Relaxed structures: NbWS3Te

In NbWS3Te, one W atom in 4 (10-fold site) was replaced by Al, Ga or Sb. All runs used one cell of 24 atoms, in which the atoms and the lattice relaxed.

NbWS3Te (Pmm2), relaxed in optPBE-vdW (VASP):
{"group": "Pmm2", "cell": {"a": 3.381, "b": 13.158, "c": 5.839}, "sites": [["Nb", "1a", 0, 0, 0.1694], ["Nb", "1d", 0.5, 0.5, 0.3101], ["S", "2g", 0, 0.1152, 0.8255], ["S", "2g", 0, 0.3785, 0.168], ["S", "2h", 0.5, 0.1178, 0.3367], ["Te", "2h", 0.5, 0.3577, 0.6703], ["W", "1b", 0, 0.5, 0.8585], ["W", "1c", 0.5, 0, 0.6609]]}

Al substituting for W (10-fold site) in NbWS3Te (Pmm2), 1 in 4, relaxed in r2SCAN+rVV10 (our DFT code):
{"group": "Amm2", "cell": {"a": 13.014, "b": 6.528, "c": 11.798}, "sites": [["Al", "2b", 0.5, 0, 0.4408], ["Nb", "2a", 0, 0, 0.0879], ["Nb", "2a", 0, 0, 0.5874], ["Nb", "4e", 0.5, 0.248, 0.6534], ["S", "4c", 0.1154, 0, 0.4169], ["S", "4c", 0.1154, 0, 0.9169], ["S", "4c", 0.3757, 0, 0.5785], ["S", "4c", 0.3781, 0, 0.0778], ["S", "8f", 0.1184, 0.25, 0.173], ["Te", "8f", 0.3531, 0.2487, 0.8277], ["W", "2b", 0.5, 0, 0.9268], ["W", "4d", 0, 0.2498, 0.3336]]}

Al substituting for W (10-fold site) in NbWS3Te (Pmm2), 1 in 4, relaxed in rVV10 (our DFT code):
{"group": "Amm2", "cell": {"a": 13.055, "b": 6.615, "c": 11.948}, "sites": [["Al", "2b", 0.5, 0, 0.4409], ["Nb", "2a", 0, 0, 0.0891], ["Nb", "2a", 0, 0, 0.5886], ["Nb", "4e", 0.5, 0.248, 0.652], ["S", "4c", 0.1167, 0, 0.4185], ["S", "4c", 0.1167, 0, 0.9184], ["S", "4c", 0.3745, 0, 0.5778], ["S", "4c", 0.3769, 0, 0.0762], ["S", "8f", 0.1195, 0.25, 0.174], ["Te", "8f", 0.3511, 0.2493, 0.8261], ["W", "2b", 0.5, 0, 0.9251], ["W", "4d", 0, 0.2498, 0.335]]}

Al substituting for W (10-fold site) in NbWS3Te (Pmm2), 1 in 4, relaxed in optPBE-vdW (VASP):
{"group": "Amm2", "cell": {"a": 13.26, "b": 6.591, "c": 11.908}, "sites": [["Al", "2b", 0.5, 0, 0.4408], ["Nb", "2a", 0, 0, 0.0886], ["Nb", "2a", 0, 0, 0.5882], ["Nb", "4e", 0.5, 0.2485, 0.6524], ["S", "4c", 0.1145, 0, 0.418], ["S", "4c", 0.1145, 0, 0.918], ["S", "4c", 0.3771, 0, 0.5781], ["S", "4c", 0.3791, 0, 0.0769], ["S", "8f", 0.1172, 0.25, 0.1736], ["Te", "8f", 0.354, 0.249, 0.8265], ["W", "2b", 0.5, 0, 0.926], ["W", "4d", 0, 0.2498, 0.3345]]}

Ga substituting for W (10-fold site) in NbWS3Te (Pmm2), 1 in 4, relaxed in r2SCAN+rVV10 (our DFT code):
24
Lattice="-3.3422 0 -5.6603 3.2754 0 -5.6215 0 -13.5251 0" pbc="T T T"
S -0.001 -8.277 -10.334
S -0.001 -5.238 -10.334
Nb -0.069 -13.52 -10.208
Te -2.023 -9.105 -7.741
Te -2.023 -4.411 -7.741
Te 1.845 -8.808 -7.534
Te 1.845 -4.708 -7.534
W -1.722 -13.52 -7.443
W 1.587 -13.52 -7.428
Ga -0.483 -6.758 -6.608
S -0.065 -11.993 -6.517
S -0.065 -1.523 -6.517
S 0.067 -8.313 -4.921
S 0.067 -5.202 -4.921
Nb -0.053 -13.52 -4.582
Nb -1.597 -6.758 -3.799
Nb 1.618 -6.758 -3.672
S -1.695 -11.954 -3.64
S 1.609 -11.97 -3.629
S -1.695 -1.561 -3.64
S 1.609 -1.545 -3.629
S -0.034 -12.007 -0.862
W 0.166 -6.758 -0.929
S -0.034 -1.509 -0.862

Ga substituting for W (10-fold site) in NbWS3Te (Pmm2), 1 in 4, relaxed in rVV10 (our DFT code):
24
Lattice="-3.3873 0 -5.7287 3.3161 0 -5.6873 0 -13.6139 0" pbc="T T T"
S 0.001 -8.345 -10.467
S 0.001 -5.259 -10.467
Nb -0.072 -13.609 -10.32
Te -2.044 -9.197 -7.847
Te -2.044 -4.407 -7.847
Te 1.853 -8.889 -7.63
Te 1.853 -4.715 -7.63
W -1.748 -13.609 -7.522
W 1.603 -13.609 -7.506
Ga -0.482 -6.802 -6.717
S -0.071 -12.057 -6.582
S -0.071 -1.547 -6.582
S 0.071 -8.382 -4.977
S 0.071 -5.222 -4.977
Nb -0.058 -13.609 -4.627
Nb -1.614 -6.802 -3.856
S -1.72 -12.02 -3.676
S 1.628 -12.041 -3.666
Nb 1.64 -6.802 -3.724
S -1.72 -1.584 -3.676
S 1.628 -1.563 -3.666
W 0.165 -6.802 -0.953
S -0.037 -12.073 -0.858
S -0.037 -1.531 -0.858

Ga substituting for W (10-fold site) in NbWS3Te (Pmm2), 1 in 4, relaxed in optPBE-vdW (VASP):
24
Lattice="-3.3782 0 -5.7131 3.3024 0 -5.669 0 -13.7906 0" pbc="T T T"
S -0.002 -8.426 -10.431
S -0.002 -5.355 -10.431
Nb -0.078 -13.786 -10.296
Te -2.044 -9.278 -7.823
Te -2.044 -4.502 -7.823
Te 1.838 -8.952 -7.596
Te 1.838 -4.829 -7.596
W -1.744 -13.786 -7.505
W 1.595 -13.786 -7.488
Ga -0.484 -6.89 -6.686
S -0.073 -12.241 -6.566
S -0.073 -1.539 -6.566
S 0.071 -8.464 -4.952
S 0.071 -5.317 -4.952
Nb -0.058 -13.786 -4.617
Nb -1.61 -6.89 -3.847
S -1.716 -12.205 -3.672
S 1.621 -12.222 -3.658
Nb 1.635 -6.89 -3.711
S -1.716 -1.575 -3.672
S 1.621 -1.558 -3.658
S -0.037 -12.254 -0.864
W 0.172 -6.89 -0.948
S -0.037 -1.527 -0.864

Sb substituting for W (10-fold site) in NbWS3Te (Pmm2), 1 in 4, relaxed in r2SCAN+rVV10 (our DFT code):
24
Lattice="-3.3104 0 -5.7876 3.3317 0 -5.7998 0 -13.4068 0" pbc="T T T"
S -0.1 -8.246 -10.614
S -0.1 -5.161 -10.614
Nb 0.023 0 -10.544
Te 1.965 -8.994 -7.937
Te 1.965 -4.413 -7.937
Te -1.859 -8.683 -7.752
Te -1.859 -4.724 -7.752
W -1.63 0 -7.696
W 1.692 0 -7.697
S 0.03 -11.898 -6.75
Sb 0.421 -6.703 -6.74
S 0.03 -1.509 -6.75
S -0.163 -8.32 -4.907
S -0.163 -5.087 -4.907
Nb 0.029 0 -4.766
Nb 1.525 -6.703 -3.979
Nb -1.72 -6.703 -3.863
S -1.638 -11.875 -3.781
S 1.678 -11.86 -3.78
S -1.638 -1.532 -3.781
S 1.678 -1.547 -3.78
S 0.021 -11.909 -0.941
W -0.164 -6.703 -0.891
S 0.021 -1.498 -0.941

Sb substituting for W (10-fold site) in NbWS3Te (Pmm2), 1 in 4, relaxed in rVV10 (our DFT code):
24
Lattice="-3.3287 0 -5.8857 3.3801 0 -5.9153 0 -13.4469 0" pbc="T T T"
S -0.064 -8.286 -10.845
S -0.064 -5.161 -10.845
Nb 0.053 0 -10.73
Te 1.957 -9.04 -8.088
Te 1.957 -4.407 -8.088
Te -1.856 -8.748 -7.921
Te -1.856 -4.699 -7.921
W -1.622 0 -7.826
W 1.733 0 -7.834
S 0.054 -11.917 -6.86
Sb 0.395 -6.723 -6.87
S 0.054 -1.529 -6.86
S -0.138 -8.363 -4.963
S -0.138 -5.083 -4.963
Nb 0.046 0 -4.846
Nb 1.563 -6.723 -4.071
Nb -1.712 -6.723 -3.948
S -1.64 -11.897 -3.838
S 1.711 -11.88 -3.845
S 1.711 -1.567 -3.845
S -1.64 -1.55 -3.838
S 0.031 -11.93 -0.944
W -0.167 -6.723 -0.932
S 0.031 -1.517 -0.944

Sb substituting for W (10-fold site) in NbWS3Te (Pmm2), 1 in 4, relaxed in optPBE-vdW (VASP):
24
Lattice="-3.3158 0 -5.8667 3.3686 0 -5.8971 0 -13.6355 0" pbc="T T T"
S -0.067 -8.377 -10.805
S -0.067 -5.259 -10.805
Nb 0.057 0 -10.701
Te 1.953 -9.121 -8.062
Te 1.953 -4.515 -8.062
Te -1.847 -8.825 -7.888
Te -1.847 -4.81 -7.888
W -1.614 0 -7.804
W 1.728 0 -7.813
S 0.055 -12.113 -6.84
Sb 0.395 -6.818 -6.847
S 0.055 -1.523 -6.84
S -0.136 -8.452 -4.947
S -0.136 -5.184 -4.947
Nb 0.046 0 -4.831
Nb 1.556 -6.818 -4.056
Nb -1.711 -6.818 -3.946
S -1.633 -12.09 -3.827
S 1.706 -12.077 -3.837
S 1.706 -1.559 -3.837
S -1.633 -1.545 -3.827
S 0.031 -12.122 -0.947
W -0.166 -6.818 -0.918
S 0.031 -1.514 -0.947
